Relaxed structures: MgZn3O4

Biaxial strain was applied to MgZn3O4 in the (0001) plane. Positive strain is tensile. The atoms and the rest of the lattice relaxed, so that the only stress is the imposed one.

MgZn3O4 (P3m1), -2% biaxial strain in the (0001) plane, relaxed in PBEsol (VASP):
{"group": "P3m1", "cell": {"a": 3.186, "c": 10.576}, "sites": [["Mg", "1a", 0, 0, 0.2494], ["O", "1a", 0, 0, 0.4359], ["O", "1a", 0, 0, 0.9389], ["O", "1c", "2/3", "1/3", 0.1897], ["O", "1c", "2/3", "1/3", 0.6881], ["Zn", "1a", 0, 0, 0.7526], ["Zn", "1c", "2/3", "1/3", 0.0039], ["Zn", "1c", "2/3", "1/3", 0.502]]}

MgZn3O4 (P3m1), -1% biaxial strain in the (0001) plane, relaxed in PBEsol (VASP):
{"group": "P3m1", "cell": {"a": 3.219, "c": 10.472}, "sites": [["Mg", "1a", 0, 0, 0.2483], ["O", "1a", 0, 0, 0.4372], ["O", "1a", 0, 0, 0.9402], ["O", "1c", "2/3", "1/3", 0.1908], ["O", "1c", "2/3", "1/3", 0.6895], ["Zn", "1a", 0, 0, 0.7513], ["Zn", "1c", "2/3", "1/3", 0.0025], ["Zn", "1c", "2/3", "1/3", 0.5007]]}

MgZn3O4 (P3m1), +1% biaxial strain in the (0001) plane, relaxed in PBEsol (VASP):
{"group": "P3m1", "cell": {"a": 3.284, "c": 10.253}, "sites": [["Mg", "1a", 0, 0, 0.2458], ["O", "1a", 0, 0, 0.4399], ["O", "1a", 0, 0, 0.943], ["O", "1c", "2/3", "1/3", 0.1931], ["O", "1c", "2/3", "1/3", 0.6923], ["Zn", "1a", 0, 0, 0.7486], ["Zn", "1c", "2/3", "1/3", 0.4981], ["Zn", "1c", "2/3", "1/3", 0.9997]]}

MgZn3O4 (P3m1), +2% biaxial strain in the (0001) plane, relaxed in PBEsol (VASP):
{"group": "P3m1", "cell": {"a": 3.316, "c": 10.131}, "sites": [["Mg", "1a", 0, 0, 0.2444], ["O", "1a", 0, 0, 0.4413], ["O", "1a", 0, 0, 0.9447], ["O", "1c", "2/3", "1/3", 0.1945], ["O", "1c", "2/3", "1/3", 0.6938], ["Zn", "1a", 0, 0, 0.7472], ["Zn", "1c", "2/3", "1/3", 0.4966], ["Zn", "1c", "2/3", "1/3", 0.9982]]}

MgZn3O4 (P3m1), +2% biaxial strain in the (0001) plane, other dimensions held, relaxed in PBEsol (VASP):
{"group": "P3m1", "cell": {"a": 3.316, "c": 10.365}, "sites": [["Mg", "1a", 0, 0, 0.246], ["O", "1a", 0, 0, 0.44], ["O", "1a", 0, 0, 0.9428], ["O", "1c", "2/3", "1/3", 0.1926], ["O", "1c", "2/3", "1/3", 0.6922], ["Zn", "1a", 0, 0, 0.7489], ["Zn", "1c", "2/3", "1/3", 0.4986], ["Zn", "1c", "2/3", "1/3", 0.9997]]}
